Hexagonal WMoSe2Te2 from first principles

The starting structure is that of WSe2 (P6_3/mmc), with half of the Se replaced by Te and half of the W replaced by Mo in one ordered arrangement.

PBE+D3(BJ): plane-wave DFT (GPAW), gave the structure
PBEsol0: hybrid DFT (VASP), at the PBE+D3(BJ) geometry
MACE-MPA-0+D3(BJ): machine-learned potential, relaxed for itself

Computing times, on virtual CPUs of a shared server
Method | k-points | One run
PBE+D3(BJ) (GPAW) | 9×9×2 | 64 s on 2 CPUs
r2SCAN+rVV10 (VASP) | 9×9×2 | not given
PBEsol0 (VASP) | 5×5×1 | not given
MACE-MPA-0+D3(BJ) | n/a | under 1 s on 1 CPU
One run is the wall time to compute the 6-atom cell from scratch, at fixed geometry with those k-points, plus any analysis of its bands, orbitals and charges, which differs between methods.

The PBEsol0 k-mesh misses a band edge, which was reached by a step of 0.13 eV along the PBE+D3(BJ) bands. Spin-orbit coupling is left out of the properties listed below, though the crystal holds Te and W.

The crystal is hexagonal (P-6m2). Its primitive cell in POSCAR format:
WMoSe2Te2
1.0
-3.3753 0 0
1.6876 -2.9231 0
0 0 13.2523
Se Mo Te W
2 1 2 1
Direct
0.3333 0.6667 0.6245
0.3333 0.6667 0.3755
0.3333 0.6667 0
0.6667 0.3333 0.1402
0.6667 0.3333 0.8598
0.6667 0.3333 0.5

Property | Method and value
Band gap (eV) | PBE+D3(BJ) gives 0.67, PBEsol0 gives 1.79
Formation energy (eV/atom) | PBE+D3(BJ) gives −0.397, MACE-MPA-0+D3(BJ) gives −0.405
Volume per atom (Å³) | PBE+D3(BJ) gives 21.79, MACE-MPA-0+D3(BJ) gives 22.37
Bulk modulus (GPa) | PBE+D3(BJ) gives 53, MACE-MPA-0+D3(BJ) gives 42

In PBE+D3(BJ) the gap is indirect; the valence edge is mainly Te p; the conduction edge is mainly Mo d and W d.

At 0 K, PBE+D3(BJ) finds no imaginary vibration at the zone centre, though MACE-MPA-0+D3(BJ) finds it unstable, with imaginary vibration in a supercell of 24 atoms (down to 95i cm⁻¹).